Computed properties of Pd3Zn2In (P4/mmm)

The starting structure is a calculated one from the Alexandria database (agm003438144).

Structure relaxed by r2SCAN in the program VASP. Also run on that structure: the hybrid HSE06 (VASP). Relaxed separately: PBEsol (VASP) and the machine-learned potential PET-MAD-S 1.6.

Computing times, on virtual CPUs of a shared Intel Xeon server
Method | k-points | One run
r2SCAN (VASP) | 12×12×4 | not given
r2SCAN (GPAW) | 12×12×4 | 3.3 min on 8 CPUs
PBEsol (VASP) | 12×12×4 | not given
r2SCAN-L (VASP) | 12×12×4 | not given
rSCAN (VASP) | 12×12×4 | not given
HSE06 (VASP) | 10×10×4 | not given
PET-MAD-S 1.6 | n/a | under 1 s on 1 CPU
One run is the wall time to compute the 6-atom cell from scratch, at fixed geometry with those k-points, plus any analysis of its bands, orbitals and charges, which differs between methods. HSE06 (VASP) takes its exact exchange from every second k-point along each axis.

HSE06 tends to make a metal's bands too wide and its moments too large, so a GGA is often nearer to measurement. The density of states is a broadened average over interpolated bands, and can be 20% or more from the value at the Fermi level itself.

Tetragonal, P4/mmm (No. 123), with a = 3.035 Å, c = 9.880 Å
Zn 2h (1/2, 1/2, 0.155)
Pd 1a (0, 0, 0), 2g (0, 0, 0.311)
In 1d (1/2, 1/2, 1/2)

Property | Method and value
Formation energy (eV/atom) | r2SCAN gives −0.559, PBEsol gives −0.534, PET-MAD-S 1.6 gives −0.574
Volume per atom (Å³) | r2SCAN gives 15.16, PBEsol gives 14.86, PET-MAD-S 1.6 gives 15.12
Bulk modulus (GPa) | PET-MAD-S 1.6 gives 125
Density of states at E_F (states/eV per atom) | r2SCAN gives 0.36, HSE06 gives 0.25, PBEsol gives 0.38
Highest phonon at Γ (cm⁻¹) | PBEsol gives 196, PET-MAD-S 1.6 gives 190

It has no band gap in r2SCAN. It has none in HSE06 either.

At 0 K, PET-MAD-S 1.6 finds no imaginary vibration in a supercell of 24 atoms.